Monoclinic Sr2Mg2Zn3AuGa4 from first principles

This crystal was built from SrMgAg2Ga2 (P-3m1) by replacing Ag by Zn, then replacing 25% of the Zn by Au in an ordered pattern.

The geometry is from r2SCAN (VASP, 450 eV cutoff) under symmetry constraints. Values from the machine-learned potential MACE-MPA-0 follow a separate relaxation.

Computing times, on virtual CPUs of a shared Intel Xeon server
Method | k-points | One run
r2SCAN (VASP) | 7×7×7 | not given
r2SCAN (GPAW) | 7×7×7 | 27 min on 8 CPUs
MACE-MPA-0 | n/a | under 1 s on 1 CPU
One run is the wall time to compute the 12-atom cell from scratch, at fixed geometry with those k-points, plus any analysis of its bands, orbitals and charges, which differs between methods.

The density of states is a broadened average over interpolated bands, and can be 20% or more from the value at the Fermi level itself.

The crystal is monoclinic (Cm). Its primitive cell in POSCAR format:
Sr2Mg2Zn3AuGa4
1.0
-4.3824 0 0
0 7.6352 0.0041
2.1912 -3.8215 -7.4579
Mg Ga Sr Au Zn
2 4 2 1 3
Direct
0.7503 0.7534 0.5006
0.2525 0.2498 0.505
0.6448 0.9784 0.2896
0.1516 0.4868 0.3033
0.3529 0.0132 0.7059
0.8554 0.5265 0.7107
0.0004 0.0046 0.0008
0.499 0.4945 0.9981
0.8397 0.1746 0.6794
0.3467 0.6784 0.6935
0.151 0.8186 0.3021
0.6555 0.3212 0.3111

Property | r2SCAN | MACE-MPA-0
Formation energy (eV/atom) | −0.419 | −0.387
Volume per atom (Å³) | 20.79 | 21.46
Bulk modulus (GPa) | n/a | 49
Density of states within 0.4 eV of E_F (states/eV per atom) | 0.36 | n/a

It has no band gap in r2SCAN.

At 0 K, MACE-MPA-0 finds no imaginary vibration in a supercell of 24 atoms.